Relaxed structures: Ga6AlP3As4

A uniaxial stress strained Ga6AlP3As4 along [11-20]. Positive strain is tensile. Indices refer to the conventional cell of the ordered crystal (R3m). The atoms and the rest of the lattice relaxed, so that the only stress is the imposed one.

Ga6AlP3As4 (R3m), -3% uniaxial strain along [11-20], relaxed in PBEsol (VASP):
{"group": "Cm", "cell": {"a": 6.879, "b": 3.818, "c": 22.707, "beta": 95.15}, "sites": [["Al", "2a", 0.284, 0, 0.8569], ["As", "2a", 0.0354, 0.5, 0.6019], ["As", "2a", 0.182, 0.5, 0.0418], ["As", "2a", 0.2507, 0, 0.7483], ["As", "2a", 0.467, 0.5, 0.8955], ["Ga", "2a", 0.068, 0.5, 0.7097], ["Ga", "2a", 0.141, 0, 0.4259], ["Ga", "2a", 0.2156, 0.5, 0.15], ["Ga", "2a", 0.3528, 0.5, 0.5636], ["Ga", "2a", 0.4281, 0, 0.2879], ["Ga", "2a", 0.4994, 0.5, 0.0036], ["P", "2a", 0.1086, 0, 0.3216], ["P", "2a", 0.3215, 0.5, 0.4596], ["P", "2a", 0.396, 0, 0.1836]]}

Ga6AlP3As4 (R3m), -1.5% uniaxial strain along [11-20], relaxed in PBEsol (VASP):
{"group": "Cm", "cell": {"a": 6.848, "b": 3.877, "c": 22.663, "beta": 95.45}, "sites": [["Al", "2a", 0.2848, 0, 0.857], ["As", "2a", 0.0346, 0.5, 0.6018], ["As", "2a", 0.1813, 0.5, 0.0416], ["As", "2a", 0.2499, 0, 0.7482], ["As", "2a", 0.4659, 0.5, 0.8953], ["Ga", "2a", 0.0004, 0, 0.0037], ["Ga", "2a", 0.0689, 0.5, 0.7099], ["Ga", "2a", 0.1416, 0, 0.426], ["Ga", "2a", 0.2163, 0.5, 0.1501], ["Ga", "2a", 0.3537, 0.5, 0.5638], ["Ga", "2a", 0.4288, 0, 0.288], ["P", "2a", 0.1079, 0, 0.3215], ["P", "2a", 0.3206, 0.5, 0.4595], ["P", "2a", 0.3953, 0, 0.1835]]}

Ga6AlP3As4 (R3m), +1.5% uniaxial strain along [11-20], relaxed in PBEsol (VASP):
{"group": "Cm", "cell": {"a": 6.787, "b": 3.995, "c": 22.579, "beta": 96.1}, "sites": [["Al", "2a", 0.2134, 0.5, 0.1426], ["As", "2a", 0.0359, 0, 0.1052], ["As", "2a", 0.2515, 0.5, 0.2521], ["As", "2a", 0.3204, 0, 0.9588], ["As", "2a", 0.4667, 0, 0.3985], ["Ga", "2a", 0.0699, 0.5, 0.7117], ["Ga", "2a", 0.1443, 0, 0.4358], ["Ga", "2a", 0.2827, 0, 0.8497], ["Ga", "2a", 0.3574, 0.5, 0.5737], ["Ga", "2a", 0.4292, 0, 0.2896], ["Ga", "2a", 0.498, 0.5, 0.996], ["P", "2a", 0.1062, 0.5, 0.8169], ["P", "2a", 0.1809, 0, 0.5407], ["P", "2a", 0.3935, 0.5, 0.6788]]}

Ga6AlP3As4 (R3m), +3% uniaxial strain along [11-20], relaxed in PBEsol (VASP):
{"group": "Cm", "cell": {"a": 6.756, "b": 4.054, "c": 22.539, "beta": 96.45}, "sites": [["Al", "2a", 0.2125, 0.5, 0.1425], ["As", "2a", 0.0369, 0, 0.1054], ["As", "2a", 0.2519, 0.5, 0.2522], ["As", "2a", 0.3213, 0, 0.959], ["As", "2a", 0.4674, 0, 0.3986], ["Ga", "2a", 0.0694, 0.5, 0.7116], ["Ga", "2a", 0.1435, 0, 0.4356], ["Ga", "2a", 0.2822, 0, 0.8496], ["Ga", "2a", 0.3568, 0.5, 0.5735], ["Ga", "2a", 0.4281, 0, 0.2894], ["Ga", "2a", 0.4973, 0.5, 0.9959], ["P", "2a", 0.107, 0.5, 0.817], ["P", "2a", 0.1815, 0, 0.5408], ["P", "2a", 0.3942, 0.5, 0.6789]]}

Ga6AlP3As4 (R3m), +3% uniaxial strain along [11-20], other dimensions held, relaxed in PBEsol (VASP):
{"group": "Cm", "cell": {"a": 6.818, "b": 4.054, "c": 22.621, "beta": 95.77}, "sites": [["Al", "2a", 0.2125, 0.5, 0.1425], ["As", "2a", 0.0366, 0, 0.1054], ["As", "2a", 0.2523, 0.5, 0.2522], ["As", "2a", 0.3205, 0, 0.959], ["As", "2a", 0.4681, 0, 0.3986], ["Ga", "2a", 0.0694, 0.5, 0.7116], ["Ga", "2a", 0.1444, 0, 0.4356], ["Ga", "2a", 0.2818, 0, 0.8496], ["Ga", "2a", 0.3572, 0.5, 0.5735], ["Ga", "2a", 0.4286, 0, 0.2894], ["Ga", "2a", 0.4967, 0.5, 0.996], ["P", "2a", 0.1063, 0.5, 0.817], ["P", "2a", 0.1816, 0, 0.5407], ["P", "2a", 0.3939, 0.5, 0.6788]]}
